Relaxed structures: CuAlTe2

Hydrostatic pressure was applied to CuAlTe2. The atoms and the lattice relaxed at each pressure.

CuAlTe2 (I-42d), relaxed in PBEsol (GPAW):
{"group": "I-42d", "cell": {"a": 5.998, "c": 11.947}, "sites": [["Al", "4b", 0, 0, 0.5], ["Cu", "4a", 0, 0, 0], ["Te", "8d", 0.2376, 0.75, 0.125]]}

CuAlTe2 (I-42d), relaxed in rVV10 (Quantum ESPRESSO):
{"group": "I-42d", "cell": {"a": 6.135, "c": 12.18}, "sites": [["Al", "4b", 0, 0, 0.5], ["Cu", "4a", 0, 0, 0], ["Te", "8d", 0.2423, 0.75, 0.125]]}

CuAlTe2 (I-42d), at 0.5 GPa, relaxed in PBEsol (GPAW):
{"group": "I-42d", "cell": {"a": 5.981, "c": 11.914}, "sites": [["Al", "4b", 0, 0, 0.5], ["Cu", "4a", 0, 0, 0], ["Te", "8d", 0.2374, 0.75, 0.125]]}

CuAlTe2 (I-42d), at 0.5 GPa, relaxed in rVV10 (Quantum ESPRESSO):
{"group": "I-42d", "cell": {"a": 6.116, "c": 12.141}, "sites": [["Al", "4b", 0, 0, 0.5], ["Cu", "4a", 0, 0, 0], ["Te", "8d", 0.2422, 0.75, 0.125]]}

CuAlTe2 (I-42d), at 1 GPa, relaxed in PBEsol (GPAW):
{"group": "I-42d", "cell": {"a": 5.965, "c": 11.881}, "sites": [["Al", "4b", 0, 0, 0.5], ["Cu", "4a", 0, 0, 0], ["Te", "8d", 0.2373, 0.75, 0.125]]}

CuAlTe2 (I-42d), at 1 GPa, relaxed in rVV10 (Quantum ESPRESSO):
{"group": "I-42d", "cell": {"a": 6.098, "c": 12.106}, "sites": [["Al", "4b", 0, 0, 0.5], ["Cu", "4a", 0, 0, 0], ["Te", "8d", 0.2421, 0.75, 0.125]]}

CuAlTe2 (I-42d), at 1.5 GPa, relaxed in PBEsol (GPAW):
{"group": "I-42d", "cell": {"a": 5.949, "c": 11.85}, "sites": [["Al", "4b", 0, 0, 0.5], ["Cu", "4a", 0, 0, 0], ["Te", "8d", 0.2372, 0.75, 0.125]]}

CuAlTe2 (I-42d), at 1.5 GPa, relaxed in rVV10 (Quantum ESPRESSO):
{"group": "I-42d", "cell": {"a": 6.079, "c": 12.068}, "sites": [["Al", "4b", 0, 0, 0.5], ["Cu", "4a", 0, 0, 0], ["Te", "8d", 0.2419, 0.75, 0.125]]}
